Relaxed structures: KIBr2

In KIBr2, every K atom was replaced by Li or Cs. Each began in the structure of KIBr2, and the atoms and the lattice relaxed within its symmetry.

KIBr2 (P63/mmc), relaxed in PBEsol (VASP):
{"group": "P6_3/mmc", "cell": {"a": 5.276, "c": 15.973}, "sites": [["Br", "4f", "1/3", "2/3", 0.0805], ["I", "2c", "1/3", "2/3", 0.25], ["K", "2a", 0, 0, 0]]}

KIBr2 (P63/mmc), relaxed in WC (SIESTA):
{"group": "P6_3/mmc", "cell": {"a": 5.338, "c": 15.761}, "sites": [["Br", "4f", "1/3", "2/3", 0.0761], ["I", "2c", "1/3", "2/3", 0.25], ["K", "2a", 0, 0, 0]]}

LiIBr2 (P63/mmc), relaxed in PBEsol (VASP):
{"group": "P6_3/mmc", "cell": {"a": 4.168, "c": 16.11}, "sites": [["Br", "4f", "1/3", "2/3", 0.082], ["I", "2c", "1/3", "2/3", 0.25], ["Li", "2a", 0, 0, 0]]}

LiIBr2 (P63/mmc), relaxed in r2SCAN (VASP):
{"group": "P6_3/mmc", "cell": {"a": 4.212, "c": 16.293}, "sites": [["Br", "4f", "1/3", "2/3", 0.0828], ["I", "2c", "1/3", "2/3", 0.25], ["Li", "2a", 0, 0, 0]]}

LiIBr2 (P63/mmc), relaxed in WC (SIESTA):
{"group": "P6_3/mmc", "cell": {"a": 4.185, "c": 16.264}, "sites": [["Br", "4f", "1/3", "2/3", 0.0813], ["I", "2c", "1/3", "2/3", 0.25], ["Li", "2a", 0, 0, 0]]}

CsIBr2 (P63/mmc), relaxed in PBEsol (VASP):
{"group": "P6_3/mmc", "cell": {"a": 5.914, "c": 15.614}, "sites": [["Br", "4f", "1/3", "2/3", 0.0767], ["Cs", "2a", 0, 0, 0], ["I", "2c", "1/3", "2/3", 0.25]]}

CsIBr2 (P63/mmc), relaxed in WC (SIESTA):
{"group": "P6_3/mmc", "cell": {"a": 5.948, "c": 15.195}, "sites": [["Br", "4f", "1/3", "2/3", 0.0697], ["Cs", "2a", 0, 0, 0], ["I", "2c", "1/3", "2/3", 0.25]]}
